Relaxed structures: SnSi3CGe3

A uniaxial stress strained SnSi3CGe3 along [010]. Positive strain is tensile. Indices refer to the conventional cell of the ordered crystal (Cm). The atoms and the rest of the lattice relaxed, so that the only stress is the imposed one.

SnSi3CGe3 (Cm), relaxed in PBE (GPAW):
{"group": "Cm", "cell": {"a": 12.74, "b": 3.789, "c": 6.787, "beta": 100.04}, "sites": [["C", "2a", 0.1849, 0.5, 0.5852], ["Ge", "2a", 0.1773, 0, 0.031], ["Ge", "2a", 0.4282, 0, 0.7901], ["Ge", "2a", 0.458, 0.5, 0.3322], ["Si", "2a", 0.0322, 0.5, 0.5203], ["Si", "2a", 0.2336, 0, 0.704], ["Si", "2a", 0.4876, 0.5, 0.9937], ["Sn", "2a", 0.2482, 0.5, 0.2936]]}

SnSi3CGe3 (Cm), -1.5% uniaxial strain along [010], relaxed in PBE (GPAW):
{"group": "Cm", "cell": {"a": 12.747, "b": 3.732, "c": 6.834, "beta": 99.79}, "sites": [["C", "2a", 0.1845, 0.5, 0.5851], ["Ge", "2a", 0.1771, 0, 0.0295], ["Ge", "2a", 0.4279, 0, 0.7895], ["Ge", "2a", 0.4582, 0.5, 0.3309], ["Si", "2a", 0.032, 0.5, 0.5213], ["Si", "2a", 0.2337, 0, 0.7037], ["Si", "2a", 0.4876, 0.5, 0.9942], ["Sn", "2a", 0.2489, 0.5, 0.2959]]}

SnSi3CGe3 (Cm), -0.75% uniaxial strain along [010], relaxed in PBE (GPAW):
{"group": "Cm", "cell": {"a": 12.744, "b": 3.761, "c": 6.813, "beta": 99.87}, "sites": [["C", "2a", 0.1847, 0.5, 0.5852], ["Ge", "2a", 0.1771, 0, 0.03], ["Ge", "2a", 0.428, 0, 0.7898], ["Ge", "2a", 0.4582, 0.5, 0.3316], ["Si", "2a", 0.0321, 0.5, 0.5209], ["Si", "2a", 0.2336, 0, 0.7035], ["Si", "2a", 0.4876, 0.5, 0.9939], ["Sn", "2a", 0.2487, 0.5, 0.2951]]}

SnSi3CGe3 (Cm), +0.75% uniaxial strain along [010], relaxed in PBE (GPAW):
{"group": "Cm", "cell": {"a": 12.734, "b": 3.818, "c": 6.773, "beta": 100.15}, "sites": [["C", "2a", 0.1849, 0.5, 0.5851], ["Ge", "2a", 0.1774, 0, 0.0316], ["Ge", "2a", 0.4284, 0, 0.7904], ["Ge", "2a", 0.4581, 0.5, 0.3326], ["Si", "2a", 0.0321, 0.5, 0.5198], ["Si", "2a", 0.2336, 0, 0.7041], ["Si", "2a", 0.4874, 0.5, 0.9932], ["Sn", "2a", 0.248, 0.5, 0.2931]]}

SnSi3CGe3 (Cm), +1.5% uniaxial strain along [010], relaxed in PBE (GPAW):
{"group": "Cm", "cell": {"a": 12.727, "b": 3.846, "c": 6.758, "beta": 100.27}, "sites": [["C", "2a", 0.1849, 0.5, 0.585], ["Ge", "2a", 0.1775, 0, 0.0322], ["Ge", "2a", 0.4286, 0, 0.7907], ["Ge", "2a", 0.4582, 0.5, 0.3331], ["Si", "2a", 0.0321, 0.5, 0.5194], ["Si", "2a", 0.2337, 0, 0.7043], ["Si", "2a", 0.4872, 0.5, 0.9928], ["Sn", "2a", 0.2478, 0.5, 0.2926]]}

SnSi3CGe3 (Cm), +1.5% uniaxial strain along [010], other dimensions held, relaxed in PBE (GPAW):
{"group": "Cm", "cell": {"a": 12.74, "b": 3.846, "c": 6.787, "beta": 100.04}, "sites": [["C", "2a", 0.1848, 0.5, 0.5846], ["Ge", "2a", 0.1775, 0, 0.032], ["Ge", "2a", 0.4286, 0, 0.7911], ["Ge", "2a", 0.4583, 0.5, 0.3331], ["Si", "2a", 0.032, 0.5, 0.5194], ["Si", "2a", 0.2336, 0, 0.7041], ["Si", "2a", 0.4873, 0.5, 0.9931], ["Sn", "2a", 0.2478, 0.5, 0.2925]]}
